Trigonal LaHgO6I from first principles

This crystal was modelled from AcHgO6I (P312) by replacing Ac by La.

r2SCAN: meta-GGA DFT (our DFT code), gave the structure
HSE06: hybrid DFT (VASP), at the r2SCAN geometry
PBEsol: plane-wave DFT (our DFT code), relaxed for itself
MACE-MPA-0: machine-learned potential, relaxed for itself

Computing times, on virtual CPUs of a shared AMD EPYC server
Method | k-points | One run
r2SCAN (our DFT code) | 5×5×5 | 52 s on 1 CPU
PBEsol (our DFT code) | 5×5×5 | 24 s on 1 CPU
r2SCAN+D3(BJ) (our DFT code) | 5×5×5 | 27 s on 1 CPU
MS1 (VASP) | 5×5×5 | not given
B1WC (VASP) | 3×3×3 | not given
HSE06 (VASP) | 3×3×3 | not given
HSE06+BSE (VASP) | 6×6×6 | not given
MACE-MPA-0 | n/a | under 1 s on 1 CPU
One run is the wall time to compute the 9-atom cell from scratch, at fixed geometry with those k-points, plus any analysis of its bands, orbitals and charges, which differs between methods. The time of a method with +BSE in its name includes its semilocal bands and screening, but not the run whose gap it borrows.

Spin-orbit coupling is left out of the properties listed below, though the crystal holds Hg and I. The formation energy's elemental references include the I2 molecule.

{"space_group": "P312 (No. 149)", "abc_angstrom": [5.596, 5.596, 4.969], "angles": [90, 90, 120], "sites": [["O", "6l", 0.6593, 0.0536, 0.2188], ["I", "1e", 0.6667, 0.3333, 0], ["Hg", "1a", 0, 0, 0], ["La", "1d", 0.3333, 0.6667, 0.5]]}

La has 6 O at 2.45 Å; Hg has 6 O at 2.34 Å; I has 6 O at 1.89 Å.

At 0 K, r2SCAN finds it unstable, with imaginary vibration at the zone centre (down to 30i cm⁻¹).

Band gap (eV): r2SCAN gives 2.25, HSE06 gives 3.28, PBEsol gives 1.65
Formation energy (eV/atom): r2SCAN gives −1.345, PBEsol gives −1.297, MACE-MPA-0 gives −1.396
Volume per atom (Å³): r2SCAN gives 14.97, PBEsol gives 14.82, MACE-MPA-0 gives 15.33
Bulk modulus (GPa): PBEsol gives 116, MACE-MPA-0 gives 96
Harmonic-mean electron mass (m_e): r2SCAN gives 0.534, PBEsol gives 0.552
Harmonic-mean hole mass (m_e): r2SCAN gives 3.56, PBEsol gives 3.50

In r2SCAN the gap is indirect; the valence edge is mainly O p.